Relaxed structures: ScAu4

Films of ScAu4 with (001) faces were cut to different thicknesses. Each has the bulk's composition, and bare surfaces. The in-plane lattice was held at the bulk's, and all atoms relaxed.

ScAu4 (I4/m), relaxed in r2SCAN+SOC:
{"group": "I4/m", "cell": {"a": 6.59, "c": 4.043}, "sites": [["Au", "8h", 0.1023, 0.7026, 0.5], ["Sc", "2a", 0, 0, 0]]}

The (001) surface of ScAu4 (I4/m), 4.0 Å film, relaxed in r2SCAN:
10
Lattice="6.6109 0 0 0 6.6109 0 0 0 15.0135" pbc="T T F"
Au 1.971 0.617 6.468
Au 5.993 1.971 6.468
Au 0.617 4.64 6.468
Au 4.64 5.993 6.468
Sc 3.305 3.305 6.675
Sc 0 0 8.338
Au 3.923 1.334 8.546
Au 1.334 2.688 8.546
Au 5.277 3.923 8.546
Au 2.688 5.277 8.546

The (001) surface of ScAu4 (I4/m), 4.0 Å film, relaxed in PBEsol:
10
Lattice="6.5399 0 0 0 6.5399 0 0 0 15.0135" pbc="T T F"
Au 1.938 0.591 6.498
Au 5.949 1.938 6.498
Au 0.591 4.602 6.498
Au 4.602 5.949 6.498
Sc 3.27 3.27 6.634
Sc 0 0 8.38
Au 3.861 1.332 8.516
Au 1.332 2.679 8.516
Au 5.208 3.861 8.516
Au 2.679 5.208 8.516

The (001) surface of ScAu4 (I4/m), 4.0 Å film, relaxed in r2SCAN+SOC:
10
Lattice="6.59 0 0 0 6.59 0 0 0 15.0135" pbc="T T F"
Au 1.956 0.6 6.491
Au 5.99 1.956 6.491
Au 0.6 4.634 6.491
Au 4.634 5.99 6.491
Sc 3.295 3.295 6.64
Sc 0 0 8.374
Au 3.895 1.339 8.523
Au 1.339 2.695 8.523
Au 5.251 3.895 8.523
Au 2.695 5.251 8.523

The (001) surface of ScAu4 (I4/m), 6.0 Å film, relaxed in r2SCAN:
15
Lattice="6.6109 0 0 0 6.6109 0 0 0 17.0269" pbc="T T F"
Au 1.971 0.557 6.496
Au 6.054 1.971 6.496
Au 0.557 4.64 6.496
Au 4.64 6.054 6.496
Sc 3.305 3.305 6.557
Sc 0 0 8.513
Au 3.943 1.39 8.513
Au 1.39 2.668 8.513
Au 5.221 3.943 8.513
Au 2.668 5.221 8.513
Au 1.971 0.557 10.531
Au 6.054 1.971 10.531
Sc 3.305 3.305 10.469
Au 0.557 4.64 10.531
Au 4.64 6.054 10.531

The (001) surface of ScAu4 (I4/m), 6.0 Å film, relaxed in PBEsol:
15
Lattice="6.5399 0 0 0 6.5399 0 0 0 17.0269" pbc="T T F"
Au 1.949 0.551 6.522
Au 5.989 1.949 6.522
Sc 3.27 3.27 6.55
Au 0.551 4.591 6.522
Au 4.591 5.989 6.522
Sc 0 0 8.513
Au 3.889 1.374 8.513
Au 1.374 2.65 8.513
Au 5.166 3.889 8.513
Au 2.65 5.166 8.513
Au 1.949 0.551 10.505
Au 5.989 1.949 10.505
Sc 3.27 3.27 10.477
Au 0.551 4.591 10.505
Au 4.591 5.989 10.505

The (001) surface of ScAu4 (I4/m), 6.0 Å film, relaxed in r2SCAN+SOC:
15
Lattice="6.59 0 0 0 6.59 0 0 0 17.0269" pbc="T T F"
Au 1.966 0.549 6.512
Au 6.041 1.966 6.512
Sc 3.295 3.295 6.548
Au 0.549 4.624 6.512
Au 4.624 6.041 6.512
Sc 0 0 8.513
Au 3.926 1.389 8.513
Au 1.389 2.664 8.513
Au 5.201 3.926 8.513
Au 2.664 5.201 8.513
Au 1.966 0.549 10.515
Au 6.041 1.966 10.515
Sc 3.295 3.295 10.479
Au 0.549 4.624 10.515
Au 4.624 6.041 10.515

The (001) surface of ScAu4 (I4/m), 8.1 Å film, relaxed in r2SCAN:
20
Lattice="6.6109 0 0 0 6.6109 0 0 0 19.0404" pbc="T T F"
Au 1.978 0.599 6.471
Au 6.012 1.978 6.471
Au 0.599 4.633 6.471
Au 4.633 6.012 6.471
Sc 3.305 3.305 6.573
Sc 0 0 8.424
Au 3.973 1.371 8.507
Au 1.371 2.638 8.507
Au 5.24 3.973 8.507
Au 2.638 5.24 8.507
Au 1.934 0.667 10.533
Au 5.943 1.934 10.533
Au 0.667 4.676 10.533
Au 4.676 5.943 10.533
Sc 3.305 3.305 10.617
Sc 0 0 12.468
Au 3.904 1.327 12.569
Au 1.327 2.707 12.569
Au 5.284 3.904 12.569
Au 2.707 5.284 12.569

The (001) surface of ScAu4 (I4/m), 8.1 Å film, relaxed in PBEsol:
20
Lattice="6.5399 0 0 0 6.5399 0 0 0 19.0404" pbc="T T F"
Au 1.955 0.586 6.509
Au 5.954 1.955 6.509
Au 0.586 4.585 6.509
Au 4.585 5.954 6.509
Sc 3.27 3.27 6.577
Sc 0 0 8.444
Au 3.92 1.351 8.514
Au 1.351 2.62 8.514
Au 5.189 3.92 8.514
Au 2.62 5.189 8.514
Au 1.919 0.65 10.526
Au 5.89 1.919 10.526
Au 0.65 4.62 10.526
Au 4.62 5.89 10.526
Sc 3.27 3.27 10.596
Sc 0 0 12.463
Au 3.856 1.315 12.532
Au 1.315 2.684 12.532
Au 5.225 3.856 12.532
Au 2.684 5.225 12.532

The (001) surface of ScAu4 (I4/m), 8.1 Å film, relaxed in r2SCAN+SOC:
20
Lattice="6.59 0 0 0 6.59 0 0 0 19.0404" pbc="T T F"
Au 1.973 0.589 6.494
Au 6.001 1.973 6.494
Au 0.589 4.617 6.494
Au 4.617 6.001 6.494
Sc 3.295 3.295 6.57
Sc 0 0 8.432
Au 3.958 1.366 8.509
Au 1.366 2.632 8.509
Au 5.224 3.958 8.509
Au 2.632 5.224 8.509
Au 1.929 0.663 10.532
Au 5.927 1.929 10.532
Au 0.663 4.661 10.532
Au 4.661 5.927 10.532
Sc 3.295 3.295 10.608
Sc 0 0 12.47
Au 3.884 1.322 12.547
Au 1.322 2.706 12.547
Au 5.268 3.884 12.547
Au 2.706 5.268 12.547
